Relaxed structures: Al2TeSe

In a sheet of Al2TeSe, one Se atom in 9 was replaced by As, Sb or Bi. All runs used one cell of 36 atoms, in which the atoms and the in-plane lattice relaxed.

As substituting for Se in a sheet of Al2TeSe, 1 in 9, spin-polarized, relaxed in PBEsol (VASP):
36
Lattice="11.7367 0 0 -5.8684 10.1643 0 0 0 18.011" pbc="T T F"
Se 3.946 0.001 6.5
Se 7.79 0.001 6.5
Se 1.974 3.417 6.5
Se 5.868 3.388 6.502
Se 9.763 3.417 6.5
Se 3.896 6.746 6.5
Se 7.84 6.746 6.5
Se 0 6.776 6.507
As 0 0 6.674
Al 0 2.299 7.534
Al -3.877 9.015 7.534
Al 3.877 9.015 7.534
Al 3.913 2.259 7.582
Al 7.824 2.259 7.582
Al -1.952 5.649 7.598
Al 1.952 5.649 7.598
Al 5.868 5.646 7.582
Al 0 9.03 7.598
Al 0 2.305 10.129
Al 3.915 2.261 10.149
Al 7.821 2.261 10.149
Al 5.868 5.643 10.149
Al -3.872 9.012 10.129
Al 3.872 9.012 10.129
Al -1.946 5.653 10.163
Al 1.946 5.653 10.163
Al 0 9.024 10.163
Te 0 0 11.396
Te 3.915 0.005 11.514
Te 7.822 0.005 11.514
Te 1.962 3.388 11.514
Te 5.868 3.388 11.514
Te 9.775 3.388 11.514
Te 0 6.776 11.543
Te 3.915 6.771 11.514
Te 7.822 6.771 11.514

Bi substituting for Se in a sheet of Al2TeSe, 1 in 9, spin-polarized, relaxed in PBEsol (VASP):
36
Lattice="11.8141 0 0 -5.9071 10.2313 0 0 0 18.011" pbc="T T F"
Bi 0 0 6.443
Se 4.022 0.002 6.498
Se 7.792 0.002 6.498
Se 5.907 3.41 6.545
Se 2.012 3.482 6.498
Se 9.802 3.482 6.498
Se 3.897 6.747 6.498
Se 7.917 6.747 6.498
Se 0 6.821 6.549
Al 0 2.469 7.541
Al -3.769 8.997 7.541
Al 3.769 8.997 7.541
Al 3.931 2.269 7.589
Al 7.883 2.269 7.589
Al -1.968 5.685 7.62
Al 1.968 5.685 7.62
Al 5.907 5.693 7.589
Al 0 9.093 7.62
Al 0 2.353 10.126
Al -3.869 9.055 10.126
Al 3.869 9.055 10.126
Al 3.926 2.267 10.156
Al 7.888 2.267 10.156
Al -1.961 5.688 10.186
Al 1.961 5.688 10.186
Al 5.907 5.698 10.156
Al 0 9.086 10.186
Te 0 0 11.32
Te 3.939 0.007 11.526
Te 7.875 0.007 11.526
Te 1.976 3.408 11.526
Te 5.907 3.41 11.478
Te 9.839 3.408 11.526
Te 0 6.821 11.55
Te 3.944 6.817 11.526
Te 7.871 6.817 11.526
